Relaxed structures: AgCl

The amount of S in AgCl was varied, by putting it in place of one Cl atom in cells of 32, 16 and 8 atoms. In each cell the atoms and the lattice relaxed.

S substituting for Cl in AgCl (Fm-3m), 6.25% S, relaxed in PBE (VASP):
{"group": "R3m", "cell": {"a": 15.813, "c": 9.85}, "sites": [["Ag", "3a", 0, 0, 0.4914], ["Ag", "9b", 0.0814, 0.1628, 0.1712], ["Ag", "9b", 0.1257, 0.0629, 0.8627], ["Ag", "9b", 0.1674, 0.3348, 0.8244], ["Ag", "18c", 0.0008, 0.253, 0.4993], ["Cl", "9b", 0.0176, 0.5088, 0.9793], ["Cl", "9b", 0.0814, 0.1627, 0.6663], ["Cl", "9b", 0.1821, 0.0911, 0.3539], ["Cl", "18c", 0.0877, 0.4139, 0.6421], ["S", "3a", 0, 0, 0.0653]]}

S substituting for Cl in AgCl (Fm-3m), 12.5% S, spin-polarized, relaxed in PBE (VASP):
{"group": "R3m", "cell": {"a": 7.831, "c": 20.066}, "sites": [["Ag", "3a", 0, 0, 0.4943], ["Ag", "3a", 0, 0, 0.9942], ["Ag", "9b", 0.0026, 0.5013, 0.9976], ["Ag", "9b", 0.2028, 0.4056, 0.848], ["Cl", "3a", 0, 0, 0.7209], ["Cl", "9b", 0.0157, 0.5078, 0.7522], ["Cl", "9b", 0.1733, 0.3466, 0.5709], ["S", "3a", 0, 0, 0.278]]}

S substituting for Cl in AgCl (Fm-3m), 25% S, relaxed in PBE (VASP):
{"group": "Pm-3m", "cell": {"a": 5.5}, "sites": [["Ag", "1a", 0, 0, 0], ["Ag", "3c", 0, 0.5, 0.5], ["Cl", "3d", 0, 0, 0.5], ["S", "1b", 0.5, 0.5, 0.5]]}
